Relaxed structures: WMo2C3

In WMo2C3, every Mo atom was replaced by Ti, V or Nb. Each began in the structure of WMo2C3, and the atoms and the lattice relaxed within its symmetry.

WMo2C3 (Amm2), relaxed in PBEsol:
{"group": "Amm2", "cell": {"a": 2.813, "b": 2.895, "c": 15.035}, "sites": [["C", "2b", 0.5, 0, 0.1112], ["C", "2b", 0.5, 0, 0.4443], ["C", "2b", 0.5, 0, 0.778], ["Mo", "2a", 0, 0, 0.0002], ["Mo", "2a", 0, 0, 0.6662], ["W", "2a", 0, 0, 0.3334]]}

WTi2C3 (Amm2), relaxed in r2SCAN:
{"group": "Amm2", "cell": {"a": 2.761, "b": 2.965, "c": 15.615}, "sites": [["C", "2b", 0.5, 0, 0.1105], ["C", "2b", 0.5, 0, 0.4417], ["C", "2b", 0.5, 0, 0.7809], ["Ti", "2a", 0, 0, 0.6658], ["Ti", "2a", 0, 0, 0.9973], ["W", "2a", 0, 0, 0.3371]]}

WTi2C3 (Amm2), relaxed in PBEsol:
{"group": "Amm2", "cell": {"a": 2.756, "b": 2.938, "c": 15.471}, "sites": [["C", "2b", 0.5, 0, 0.1103], ["C", "2b", 0.5, 0, 0.4414], ["C", "2b", 0.5, 0, 0.7807], ["Ti", "2a", 0, 0, 0.6663], ["Ti", "2a", 0, 0, 0.9984], ["W", "2a", 0, 0, 0.3362]]}

WV2C3 (Amm2), spin-polarized, relaxed in PBEsol:
{"group": "Amm2", "cell": {"a": 2.726, "b": 2.834, "c": 14.714}, "sites": [["C", "2b", 0.5, 0, 0.1109], ["C", "2b", 0.5, 0, 0.4477], ["C", "2b", 0.5, 0, 0.7742], ["V", "2a", 0, 0, 0.0019], ["V", "2a", 0, 0, 0.6644], ["W", "2a", 0, 0, 0.3341]]}

WNb2C3 (Amm2), relaxed in PBEsol:
{"group": "Amm2", "cell": {"a": 2.848, "b": 2.974, "c": 15.538}, "sites": [["C", "2b", 0.5, 0, 0.1108], ["C", "2b", 0.5, 0, 0.44], ["C", "2b", 0.5, 0, 0.7818], ["Nb", "2a", 0, 0, 0.6686], ["Nb", "2a", 0, 0, 0.9979], ["W", "2a", 0, 0, 0.3341]]}

WNb2C3 (Amm2), held on the lattice of WMo2C3, relaxed in r2SCAN:
{"group": "Amm2", "cell": {"a": 2.824, "b": 2.912, "c": 15.13}, "sites": [["C", "2b", 0.5, 0, 0.1108], ["C", "2b", 0.5, 0, 0.4406], ["C", "2b", 0.5, 0, 0.7816], ["Nb", "2a", 0, 0, 0.6687], ["Nb", "2a", 0, 0, 0.9979], ["W", "2a", 0, 0, 0.3338]]}

WNb2C3 (Amm2), held on the lattice of WMo2C3, relaxed in PBEsol:
{"group": "Amm2", "cell": {"a": 2.813, "b": 2.895, "c": 15.035}, "sites": [["C", "2b", 0.5, 0, 0.111], ["C", "2b", 0.5, 0, 0.4406], ["C", "2b", 0.5, 0, 0.7815], ["Nb", "2a", 0, 0, 0.6682], ["Nb", "2a", 0, 0, 0.9984], ["W", "2a", 0, 0, 0.3337]]}
